Computed properties of BaCaAu2 (Fm-3m)

The starting structure is a calculated one from the Alexandria database (agm002260647).

We optimised the atoms and lattice with plane-wave r2SCAN in VASP, keeping the symmetry. We then ran the hybrid HSE06 (VASP) on the result. For comparison we relaxed it with PBEsol (VASP) and the machine-learned potential PET-MAD-S 1.6.

Computing times, on virtual CPUs of a shared Intel Xeon server
Method | k-points | One run
r2SCAN (VASP) | 9×9×9 | not given
r2SCAN (GPAW) | 9×9×9 | 78 s on 4 CPUs
PBEsol (VASP) | 9×9×9 | not given
MS0 (VASP) | 9×9×9 | not given
HSE06 (VASP) | 8×8×8 | not given
HSEsol (VASP) | 8×8×8 | not given
PET-MAD-S 1.6 | n/a | 1.1 s on 1 CPU
One run is the wall time to compute the 4-atom cell from scratch, at fixed geometry with those k-points, plus any analysis of its bands, orbitals and charges, which differs between methods. HSE06 (VASP) takes its exact exchange from every second k-point along each axis. HSEsol (VASP) takes its exact exchange from every second k-point along each axis.

The Fermi velocity is from interpolated bands, which at times puts it 10 to 20% too low. HSE06 tends to make a metal's bands too wide and its moments too large, so a GGA is often nearer to measurement. The density of states is a broadened average over interpolated bands, and can be 20% or more from the value at the Fermi level itself.

Property | Method and value
Formation energy (eV/atom) | r2SCAN gives −0.730, PBEsol gives −0.642, PET-MAD-S 1.6 gives −0.746
Volume per atom (Å³) | r2SCAN gives 28.04, PBEsol gives 26.75, PET-MAD-S 1.6 gives 28.08
Bulk modulus (GPa) | PBEsol gives 45, PET-MAD-S 1.6 gives 42
Density of states at E_F (states/eV per atom) | r2SCAN gives 0.63, HSE06 gives 0.52, PBEsol gives 0.62
Shear modulus (GPa) | PBEsol gives 11, PET-MAD-S 1.6 gives 16
Debye temperature from elasticity (K) | PBEsol gives 127, PET-MAD-S 1.6 gives 149
Highest phonon at Γ (cm⁻¹) | PBEsol gives 144, PET-MAD-S 1.6 gives 143
Mean Fermi velocity (10⁵ m/s) | r2SCAN gives 5.8, HSE06 gives 6.8, PBEsol gives 5.8

It has no band gap in r2SCAN. It has none in HSE06 or HSEsol either.

At 0 K, PBEsol finds no imaginary vibration at the zone centre.

The crystal is cubic (Fm-3m). Its primitive cell in POSCAR format:
BaCaAu2
1.0
0 3.8278 3.8278
3.8278 0 3.8278
3.8278 3.8278 0
Ca Ba Au
1 1 2
Direct
0.5 0.5 0.5
0 0 0
0.25 0.25 0.25
0.75 0.75 0.75